Relaxed structures: RuO2

In RuO2, every Ru atom was replaced by Sn or Ir. Each began in the structure of RuO2, and the atoms and the lattice relaxed within its symmetry.

IrO2 (P42/mnm), relaxed in PBE:
{"group": "P4_2/mnm", "cell": {"a": 4.529, "c": 3.18}, "sites": [["Ir", "2a", 0, 0, 0], ["O", "4f", 0.1916, 0.8084, 0.5]]}
